Crystal record: Re9C2N (P-62m)

This crystal was built from Mn3N (P-6m2) by replacing Mn by Co, then replacing Co by Re, then replacing 66.7% of the N by C in an ordered pattern.

Method
Our DFT code relaxed the cell in r2SCAN, with our DFT code's soft PAW datasets, plane waves to 500 eV, Gaussian smearing of 0.1 eV. A copy was also relaxed with the hybrid HSE06 (our DFT code) and PBEsol (our DFT code).

Computing times, on virtual CPUs of a shared AMD EPYC server
Method | k-points | One run
r2SCAN (our DFT code) | 8×8×5 | 63 s on 1 CPU
PBEsol (our DFT code) | 8×8×5 | 38 s on 1 CPU
r2SCAN+rVV10 (VASP) | 8×8×5 | not given
HSE06 (our DFT code) | 8×8×5 | 80 s on 8 CPUs
One run is the wall time to compute the 12-atom cell from scratch, at fixed geometry with those k-points, plus any analysis of its bands, orbitals and charges, which differs between methods.

The formation energy's elemental references include diamond-cubic C. HSE06 tends to make a metal's bands too wide and its moments too large, so a GGA is often nearer to measurement. The density of states is a broadened average over interpolated bands, and can be 20% or more from the value at the Fermi level itself.

Structure
data_Re9C2N
_symmetry_space_group_name_H-M 'P-62m'
_symmetry_Int_Tables_number 189
_cell_length_a 4.899
_cell_length_b 4.899
_cell_length_c 7.101
_cell_angle_alpha 90
_cell_angle_beta 90
_cell_angle_gamma 120
loop_
_atom_site_label
_atom_site_fract_x
_atom_site_fract_y
_atom_site_fract_z
C1 0.3333 0.6667 0.5
N1 0 0 0.5
Re1 0.3333 0.6667 0
Re2 0 0 0
Re3 0 0.3341 0.3035

Stability
At 0 K, r2SCAN finds no imaginary vibration at the zone centre. Its r2SCAN energy of mixing from Re3N and Re3C in the P-6m2 structure is −8 meV/atom.

Properties
Formation energy (eV/atom): r2SCAN gives −0.101, HSE06 gives −0.117, PBEsol gives −0.113
Volume per atom (Å³): r2SCAN gives 12.30, HSE06 gives 12.13, PBEsol gives 12.17
Bulk modulus (GPa): PBEsol gives 419
Density of states within 0.4 eV of E_F (states/eV per atom): r2SCAN gives 0.40, HSE06 gives 0.33, PBEsol gives 0.42
Shear modulus (GPa): PBEsol gives 253
Debye temperature from elasticity (K): PBEsol gives 518

It has no band gap in r2SCAN, and the states at the Fermi level are mainly Re d. It has none in HSE06 either.